Relaxed structures: PdNb2S3Se3

A uniaxial stress strained PdNb2S3Se3 along [010]. Positive strain is tensile. Indices refer to the conventional cell of the ordered crystal (Cm). The atoms and the rest of the lattice relaxed, so that the only stress is the imposed one.

PdNb2S3Se3 (Cm), relaxed in vdW-DF2 (SIESTA):
{"group": "Cm", "cell": {"a": 12.819, "b": 3.436, "c": 10.762, "beta": 116.69}, "sites": [["Nb", "2a", 0.1844, 0.5, 0.2913], ["Nb", "2a", 0.3144, 0, 0.7031], ["Pd", "2a", 0.0089, 0, 0.0049], ["S", "2a", 0.0198, 0, 0.2363], ["S", "2a", 0.2215, 0, 0.1384], ["S", "2a", 0.3285, 0, 0.4589], ["Se", "2a", 0.1456, 0.5, 0.5345], ["Se", "2a", 0.2847, 0.5, 0.8764], ["Se", "2a", 0.4921, 0.5, 0.7562]]}

PdNb2S3Se3 (Cm), -1.6% uniaxial strain along [010], relaxed in PBE+D3(BJ) (VASP):
{"group": "Cm", "cell": {"a": 12.035, "b": 3.227, "c": 10.101, "beta": 115.71}, "sites": [["Nb", "2a", 0.1804, 0.5, 0.2867], ["Nb", "2a", 0.3203, 0, 0.7089], ["Pd", "2a", 0.0073, 0, 0.0032], ["S", "2a", 0.0101, 0, 0.2365], ["S", "2a", 0.2229, 0, 0.1295], ["S", "2a", 0.3315, 0, 0.4584], ["Se", "2a", 0.0024, 0, 0.7561], ["Se", "2a", 0.1441, 0.5, 0.537], ["Se", "2a", 0.2809, 0.5, 0.8836]]}

PdNb2S3Se3 (Cm), -1.6% uniaxial strain along [010], relaxed in vdW-DF2 (SIESTA):
{"group": "Cm", "cell": {"a": 12.868, "b": 3.381, "c": 10.819, "beta": 116.89}, "sites": [["Nb", "2a", 0.1845, 0.5, 0.2915], ["Nb", "2a", 0.3144, 0, 0.7028], ["Pd", "2a", 0.009, 0, 0.0049], ["S", "2a", 0.0194, 0, 0.235], ["S", "2a", 0.2214, 0, 0.1386], ["S", "2a", 0.3291, 0, 0.4598], ["Se", "2a", 0.1444, 0.5, 0.5335], ["Se", "2a", 0.2849, 0.5, 0.8763], ["Se", "2a", 0.4929, 0.5, 0.7576]]}

PdNb2S3Se3 (Cm), -0.8% uniaxial strain along [010], relaxed in PBE+D3(BJ) (VASP):
{"group": "Cm", "cell": {"a": 12.008, "b": 3.253, "c": 10.086, "beta": 115.65}, "sites": [["Nb", "2a", 0.1807, 0.5, 0.2867], ["Nb", "2a", 0.3198, 0, 0.7089], ["Pd", "2a", 0.0074, 0, 0.0033], ["S", "2a", 0.0106, 0, 0.2371], ["S", "2a", 0.2233, 0, 0.1298], ["S", "2a", 0.3313, 0, 0.4582], ["Se", "2a", 0.0017, 0, 0.7556], ["Se", "2a", 0.1444, 0.5, 0.5371], ["Se", "2a", 0.2807, 0.5, 0.8834]]}

PdNb2S3Se3 (Cm), -0.8% uniaxial strain along [010], relaxed in vdW-DF2 (SIESTA):
{"group": "Cm", "cell": {"a": 12.846, "b": 3.408, "c": 10.792, "beta": 116.8}, "sites": [["Nb", "2a", 0.1856, 0.5, 0.2971], ["Nb", "2a", 0.3156, 0, 0.7086], ["Pd", "2a", 0.491, 0.5, 0.9951], ["S", "2a", 0.1712, 0.5, 0.5406], ["S", "2a", 0.2785, 0.5, 0.8614], ["S", "2a", 0.4804, 0.5, 0.7644], ["Se", "2a", 0.0075, 0, 0.243], ["Se", "2a", 0.2152, 0, 0.1237], ["Se", "2a", 0.355, 0, 0.4661]]}

PdNb2S3Se3 (Cm), +0.8% uniaxial strain along [010], relaxed in PBE+D3(BJ) (VASP):
{"group": "Cm", "cell": {"a": 11.967, "b": 3.305, "c": 10.055, "beta": 115.58}, "sites": [["Nb", "2a", 0.1809, 0.5, 0.2866], ["Nb", "2a", 0.3194, 0, 0.709], ["Pd", "2a", 0.0075, 0, 0.0035], ["S", "2a", 0.0114, 0, 0.2381], ["S", "2a", 0.2237, 0, 0.1302], ["S", "2a", 0.3307, 0, 0.4576], ["Se", "2a", 0.0006, 0, 0.7546], ["Se", "2a", 0.1453, 0.5, 0.5375], ["Se", "2a", 0.2805, 0.5, 0.883]]}

PdNb2S3Se3 (Cm), +0.8% uniaxial strain along [010], relaxed in vdW-DF2 (SIESTA):
{"group": "Cm", "cell": {"a": 12.792, "b": 3.463, "c": 10.742, "beta": 116.65}, "sites": [["Nb", "2a", 0.1845, 0.5, 0.2912], ["Nb", "2a", 0.3143, 0, 0.7032], ["Pd", "2a", 0.0089, 0, 0.005], ["S", "2a", 0.02, 0, 0.2367], ["S", "2a", 0.2217, 0, 0.1385], ["S", "2a", 0.3283, 0, 0.4586], ["Se", "2a", 0.1461, 0.5, 0.5347], ["Se", "2a", 0.2844, 0.5, 0.8763], ["Se", "2a", 0.4918, 0.5, 0.7558]]}

PdNb2S3Se3 (Cm), +1.6% uniaxial strain along [010], relaxed in PBE+D3(BJ) (VASP):
{"group": "Cm", "cell": {"a": 11.95, "b": 3.332, "c": 10.041, "beta": 115.55}, "sites": [["Nb", "2a", 0.181, 0.5, 0.2865], ["Nb", "2a", 0.3192, 0, 0.709], ["Pd", "2a", 0.0075, 0, 0.0035], ["S", "2a", 0.0118, 0, 0.2385], ["S", "2a", 0.2239, 0, 0.1304], ["S", "2a", 0.3303, 0, 0.4573], ["Se", "2a", 0.0002, 0, 0.7542], ["Se", "2a", 0.1457, 0.5, 0.5377], ["Se", "2a", 0.2804, 0.5, 0.8827]]}

PdNb2S3Se3 (Cm), +1.6% uniaxial strain along [010], relaxed in vdW-DF2 (SIESTA):
{"group": "Cm", "cell": {"a": 12.763, "b": 3.491, "c": 10.721, "beta": 116.59}, "sites": [["Nb", "2a", 0.1846, 0.5, 0.2912], ["Nb", "2a", 0.3142, 0, 0.7033], ["Pd", "2a", 0.0088, 0, 0.005], ["S", "2a", 0.0202, 0, 0.2372], ["S", "2a", 0.2219, 0, 0.1386], ["S", "2a", 0.3281, 0, 0.4584], ["Se", "2a", 0.1466, 0.5, 0.535], ["Se", "2a", 0.2842, 0.5, 0.8761], ["Se", "2a", 0.4914, 0.5, 0.7553]]}

PdNb2S3Se3 (Cm), +1.6% uniaxial strain along [010], other dimensions held, relaxed in PBE+D3(BJ) (VASP):
{"group": "Cm", "cell": {"a": 11.986, "b": 3.332, "c": 10.071, "beta": 115.61}, "sites": [["Nb", "2a", 0.181, 0.5, 0.2867], ["Nb", "2a", 0.3192, 0, 0.7089], ["Pd", "2a", 0.0075, 0, 0.0036], ["S", "2a", 0.012, 0, 0.2381], ["S", "2a", 0.2234, 0, 0.1307], ["S", "2a", 0.33, 0, 0.4574], ["Se", "2a", 0.1461, 0.5, 0.5376], ["Se", "2a", 0.2807, 0.5, 0.8823], ["Se", "2a", 0.5, 0.5, 0.7547]]}

PdNb2S3Se3 (Cm), +1.6% uniaxial strain along [010], other dimensions held, relaxed in vdW-DF2 (SIESTA):
{"group": "Cm", "cell": {"a": 12.819, "b": 3.491, "c": 10.766, "beta": 116.72}, "sites": [["Nb", "2a", 0.1847, 0.5, 0.2914], ["Nb", "2a", 0.3141, 0, 0.7031], ["Pd", "2a", 0.0088, 0, 0.0051], ["S", "2a", 0.0207, 0, 0.2369], ["S", "2a", 0.2213, 0, 0.139], ["S", "2a", 0.3278, 0, 0.4584], ["Se", "2a", 0.1471, 0.5, 0.5348], ["Se", "2a", 0.2845, 0.5, 0.8755], ["Se", "2a", 0.491, 0.5, 0.7558]]}
